Relaxed structures: MgZnSn2O6

In MgZnSn2O6, every Sn atom was replaced by Si, Ge or Hf. Each began in the structure of MgZnSn2O6, and the atoms and the lattice relaxed within its symmetry.

MgZnSn2O6 (R3), relaxed in r2SCAN (our DFT code):
{"group": "R3", "cell": {"a": 5.28, "c": 14.1}, "sites": [["Mg", "3a", 0, 0, 0.3572], ["O", "9b", 0.0029, 0.305, 0.7532], ["O", "9b", 0.0388, 0.6764, 0.9165], ["Sn", "3a", 0, 0, 0.1479], ["Sn", "3a", 0, 0, 0.8503], ["Zn", "3a", 0, 0, 0.6355]]}

MgZnSn2O6 (R3), relaxed in LDA (SIESTA):
{"group": "R3", "cell": {"a": 5.275, "c": 13.886}, "sites": [["Mg", "3a", 0, 0, 0.642], ["O", "9b", 0.006, 0.7053, 0.7488], ["O", "9b", 0.0344, 0.3661, 0.9153], ["Sn", "3a", 0, 0, 0.147], ["Sn", "3a", 0, 0, 0.8547], ["Zn", "3a", 0, 0, 0.3641]]}

MgZnSi2O6 (R3), relaxed in PBEsol (our DFT code):
{"group": "R3", "cell": {"a": 4.75, "c": 13.697}, "sites": [["Mg", "3a", 0, 0, 0.3601], ["O", "9b", 0.0103, 0.3775, 0.4289], ["O", "9b", 0.0519, 0.7081, 0.908], ["Si", "3a", 0, 0, 0.1586], ["Si", "3a", 0, 0, 0.84], ["Zn", "3a", 0, 0, 0.6306]]}

MgZnSi2O6 (R3), relaxed in r2SCAN (our DFT code):
{"group": "R3", "cell": {"a": 4.738, "c": 13.68}, "sites": [["Mg", "3a", 0, 0, 0.3598], ["O", "9b", 0.0099, 0.3768, 0.429], ["O", "9b", 0.0519, 0.7084, 0.9077], ["Si", "3a", 0, 0, 0.1585], ["Si", "3a", 0, 0, 0.8402], ["Zn", "3a", 0, 0, 0.6313]]}

MgZnGe2O6 (R3), relaxed in LDA (SIESTA):
{"group": "R3", "cell": {"a": 4.953, "c": 13.63}, "sites": [["Ge", "3a", 0, 0, 0.1528], ["Ge", "3a", 0, 0, 0.8457], ["Mg", "3a", 0, 0, 0.3595], ["O", "9b", 0.0192, 0.3745, 0.4234], ["O", "9b", 0.0472, 0.6952, 0.9134], ["Zn", "3a", 0, 0, 0.6316]]}

MgZnHf2O6 (R3), relaxed in r2SCAN (our DFT code):
{"group": "R3", "cell": {"a": 5.316, "c": 14.094}, "sites": [["Hf", "3a", 0, 0, 0.1457], ["Hf", "3a", 0, 0, 0.8563], ["Mg", "3a", 0, 0, 0.6444], ["O", "9b", 0.0082, 0.7048, 0.7504], ["O", "9b", 0.0314, 0.3617, 0.9135], ["Zn", "3a", 0, 0, 0.3619]]}

MgZnGe2O6 (R3), held on the lattice of MgZnSn2O6, relaxed in PBEsol (our DFT code):
{"group": "R3", "cell": {"a": 5.29, "c": 14.093}, "sites": [["Ge", "3a", 0, 0, 0.1592], ["Ge", "3a", 0, 0, 0.8424], ["Mg", "3a", 0, 0, 0.6365], ["O", "9b", 0.0174, 0.6381, 0.4201], ["O", "9b", 0.0361, 0.3446, 0.901], ["Zn", "3a", 0, 0, 0.3989]]}

MgZnGe2O6 (R3), held on the lattice of MgZnSn2O6, relaxed in r2SCAN (our DFT code):
{"group": "R3", "cell": {"a": 5.28, "c": 14.1}, "sites": [["Ge", "3a", 0, 0, 0.1591], ["Ge", "3a", 0, 0, 0.8427], ["Mg", "3a", 0, 0, 0.6368], ["O", "9b", 0.0168, 0.6369, 0.4208], ["O", "9b", 0.0368, 0.3445, 0.9011], ["Zn", "3a", 0, 0, 0.3958]]}

MgZnGe2O6 (R3), held on the lattice of MgZnSn2O6, relaxed in LDA (SIESTA):
{"group": "R3", "cell": {"a": 5.276, "c": 13.886}, "sites": [["Ge", "3a", 0, 0, 0.1548], ["Ge", "3a", 0, 0, 0.8432], ["Mg", "3a", 0, 0, 0.3635], ["O", "9b", 0.0161, 0.3768, 0.4277], ["O", "9b", 0.0457, 0.6928, 0.9131], ["Zn", "3a", 0, 0, 0.616]]}
